Crystal record: Y2Ga3N5 (I4/mmm)

This crystal was modelled from Y2Sc3N5 (I4/mmm; itself made from ScN by substitution) by replacing Sc by Ga.

The geometry is from PBEsol (VASP, 520 eV cutoff) under symmetry constraints. Single-point runs followed with rSCAN (VASP) and all-electron PBE (FLEUR). Values from the machine-learned potential PET-OMat-S follow a separate relaxation.

Computing times, on virtual CPUs of a shared server
Method | k-points | One run
PBEsol (VASP) | 7×7×7 | not given
PBE (FLEUR) | 7×7×7 | 6.2 min on 4 CPUs
rSCAN (VASP) | 7×7×7 | not given
PET-OMat-S | n/a | under 1 s on 1 CPU
One run is the wall time to compute the 10-atom cell from scratch, at fixed geometry with those k-points, plus any analysis of its bands, orbitals and charges, which differs between methods.

A machine-learned potential finds that this structure, once disturbed, distorts and gains at least 266 meV per atom.

The crystal is tetragonal (I4/mmm). Its primitive cell in POSCAR format:
Y2Ga3N5
1.0
0 -3.3149 0
-3.3149 0 0
1.6574 -1.6574 -10.721
N Ga Y
5 3 2
Direct
0.5 0.5 0
0.9116 0.0884 0.1768
0.3076 0.6924 0.3848
0.6924 0.3076 0.6152
0.0884 0.9116 0.8232
0.5917 0.4083 0.8166
0 0 0
0.4083 0.5917 0.1834
0.8089 0.1911 0.3823
0.1911 0.8089 0.6177

Y has 6 N at 2.20 to 2.50 Å; Ga has 6 N at 1.89 to 2.35 Å.

Band gap (eV): PBEsol gives 0.39, rSCAN gives 0.85, PBE gives 0.48
Formation energy (eV/atom): PBEsol gives −0.760, PET-OMat-S gives −0.642
Volume per atom (Å³): PBEsol gives 11.78, PET-OMat-S gives 12.21
Harmonic-mean electron mass (m_e): PBEsol gives 0.223, rSCAN gives 0.286
Highest TO phonon at Γ (cm⁻¹): PBEsol gives 780, PET-OMat-S gives 745

In PBEsol the gap is direct; the valence edge is mainly N p; the conduction edge is mainly Y d.

At 0 K, PBEsol finds it unstable, with imaginary vibration at the zone centre (down to 292i cm⁻¹).